Relaxed structures: ZnSnO3

In ZnSnO3, every Sn atom was replaced by Si, Ge or Hf. Each began in the structure of ZnSnO3, and the atoms and the lattice relaxed within its symmetry.

ZnSnO3 (R-3c), unstable to distortion according to a learned potential, relaxed in PBEsol (VASP):
{"group": "R-3c", "cell": {"a": 5.326, "c": 14.027}, "sites": [["O", "18e", 0, 0.3599, 0.75], ["Sn", "6b", 0, 0, 0], ["Zn", "6a", 0, 0, 0.25]]}

ZnSiO3 (R-3c), relaxed in HSE06 (VASP):
{"group": "R-3c", "cell": {"a": 4.851, "c": 12.286}, "sites": [["O", "18e", 0, 0.4027, 0.25], ["Si", "6b", 0, 0, 0], ["Zn", "6a", 0, 0, 0.25]]}

ZnSiO3 (R-3c), relaxed in PBEsol (VASP):
{"group": "R-3c", "cell": {"a": 4.862, "c": 12.322}, "sites": [["O", "18e", 0, 0.3998, 0.25], ["Si", "6b", 0, 0, 0], ["Zn", "6a", 0, 0, 0.25]]}

ZnSiO3 (R-3c), relaxed in r2SCAN (VASP):
{"group": "R-3c", "cell": {"a": 4.855, "c": 12.299}, "sites": [["O", "18e", 0, 0.4014, 0.25], ["Si", "6b", 0, 0, 0], ["Zn", "6a", 0, 0, 0.25]]}

ZnGeO3 (R-3c), unstable to distortion according to a learned potential, relaxed in HSE06 (VASP):
{"group": "R-3c", "cell": {"a": 5.034, "c": 12.907}, "sites": [["Ge", "6b", 0, 0, 0], ["O", "18e", 0, 0.3854, 0.75], ["Zn", "6a", 0, 0, 0.25]]}

ZnGeO3 (R-3c), unstable to distortion according to a learned potential, relaxed in PBEsol (VASP):
{"group": "R-3c", "cell": {"a": 5.054, "c": 12.925}, "sites": [["Ge", "6b", 0, 0, 0], ["O", "18e", 0, 0.382, 0.75], ["Zn", "6a", 0, 0, 0.25]]}

ZnGeO3 (R-3c), unstable to distortion according to a learned potential, relaxed in r2SCAN (VASP):
{"group": "R-3c", "cell": {"a": 5.045, "c": 12.917}, "sites": [["Ge", "6b", 0, 0, 0], ["O", "18e", 0, 0.3836, 0.75], ["Zn", "6a", 0, 0, 0.25]]}

ZnHfO3 (R-3c), relaxed in HSE06 (VASP):
{"group": "R-3c", "cell": {"a": 5.313, "c": 14.399}, "sites": [["Hf", "6b", 0, 0, 0], ["O", "18e", 0, 0.363, 0.25], ["Zn", "6a", 0, 0, 0.25]]}

ZnHfO3 (R-3c), relaxed in PBEsol (VASP):
{"group": "R-3c", "cell": {"a": 5.303, "c": 14.358}, "sites": [["Hf", "6b", 0, 0, 0], ["O", "18e", 0, 0.3618, 0.75], ["Zn", "6a", 0, 0, 0.25]]}

ZnHfO3 (R-3c), relaxed in r2SCAN (VASP):
{"group": "R-3c", "cell": {"a": 5.311, "c": 14.374}, "sites": [["Hf", "6b", 0, 0, 0], ["O", "18e", 0, 0.3618, 0.75], ["Zn", "6a", 0, 0, 0.25]]}

ZnGeO3 (R-3c), held on the lattice of ZnSnO3, relaxed in HSE06 (VASP):
{"group": "R-3c", "cell": {"a": 5.309, "c": 14.066}, "sites": [["Ge", "6b", 0, 0, 0], ["O", "18e", 0, 0.3815, 0.25], ["Zn", "6a", 0, 0, 0.25]]}

ZnGeO3 (R-3c), held on the lattice of ZnSnO3, relaxed in PBEsol (VASP):
{"group": "R-3c", "cell": {"a": 5.326, "c": 14.027}, "sites": [["Ge", "6b", 0, 0, 0], ["O", "18e", 0, 0.377, 0.25], ["Zn", "6a", 0, 0, 0.25]]}

ZnGeO3 (R-3c), held on the lattice of ZnSnO3, relaxed in r2SCAN (VASP):
{"group": "R-3c", "cell": {"a": 5.317, "c": 14.048}, "sites": [["Ge", "6b", 0, 0, 0], ["O", "18e", 0, 0.3791, 0.75], ["Zn", "6a", 0, 0, 0.25]]}
